YAlSbAsO8 (I-4m2)

This crystal was modelled from YScAs2O8 (I-4m2) by replacing 50% of the As by Sb in an ordered pattern, then replacing Sc by Al.

Structure relaxed by r2SCAN in our DFT code. Also run on that structure: the hybrid HSE06 (VASP). Relaxed separately: PBEsol (our DFT code).

Computing times, on virtual CPUs of a shared AMD EPYC server
Method | k-points | One run
r2SCAN (our DFT code) | 6×6×6 | 56 s on 1 CPU
PBEsol (our DFT code) | 6×6×6 | 32 s on 1 CPU
r2SCAN+D3(BJ)-ATM+SOC (our DFT code) | 6×6×6 | 97 s on 1 CPU
TASK (VASP) | 6×6×6 | not given
HSE06 (VASP) | 3×3×3 | not given
HISS (our DFT code) | 3×3×3 | 55 s on 1 CPU
HSE06+BSE (VASP) | 5×5×5 | not given
One run is the wall time to compute the 12-atom cell from scratch, at fixed geometry with those k-points, plus any analysis of its bands, orbitals and charges, which differs between methods. The time of a method with +BSE in its name includes its semilocal bands and screening, but not the run whose gap it borrows.

A machine-learned potential finds that this structure, once disturbed, distorts and gains at least 106 meV per atom. Spin-orbit coupling is left out of the properties listed below, though the crystal holds Sb.

The crystal is tetragonal (I-4m2). Its primitive cell in extended XYZ format, in Å:
12
Lattice="-3.3308 3.3308 3.2887 3.3308 -3.3308 3.2887 3.3308 3.3308 -3.2887" pbc="T T T"
O 0 1.429 4.533
O 1.429 0 2.044
O 3.331 1.902 1.244
O 1.902 3.331 -1.244
O 0 2.096 0.527
O -1.234 3.331 2.762
O 0 4.565 0.527
O 1.234 3.331 2.762
Al 3.331 0 1.644
Sb 0 0 3.289
As 0 3.331 1.644
Y 0 0 0

Property | Method and value
Band gap (eV) | r2SCAN gives 2.29, HSE06 gives 3.34, PBEsol gives 1.61
Formation energy (eV/atom) | r2SCAN gives −2.154, PBEsol gives −2.011
Volume per atom (Å³) | r2SCAN gives 12.16, PBEsol gives 12.14
Harmonic-mean electron mass (m_e) | r2SCAN gives 0.401, PBEsol gives 0.354

In r2SCAN the gap is indirect; the valence edge is mainly O p; the conduction edge is mainly Sb s, O p and O s. The hybrid HISS in our DFT code disagrees on the band gap, giving 4.41 eV. TASK in the program VASP disagrees on the harmonic-mean electron mass, giving 0.514 m_e. Excitons were added by the Bethe-Salpeter equation (HSE06+BSE, in VASP), on r2SCAN bands moved rigidly to the gap of HSE06. In tests, such excitons' binding energies lay 10 to 90% above those of published calculations. The ions are held still. In a polar crystal their screening weakens the real binding, at times severalfold if it is well under 1 eV. The equation's k-mesh and limited bands can put its refractive index 5% off, or 10% near the absorption edge. HSE06's gap is often 1 to 3 eV too narrow in a wide-gap crystal, and about 1 eV in a thin film, which puts the excitons too low by as much, and an index up to 15% too high. In HSE06+BSE, the lowest direct exciton's binding energy is 0.66 eV and the mean refractive index at 589 nm is 2.04. The binding energy counts from the smallest direct gap, and that exciton is dark or weak.

At 0 K, r2SCAN finds it unstable, with imaginary vibration at the zone centre (down to 220i cm⁻¹).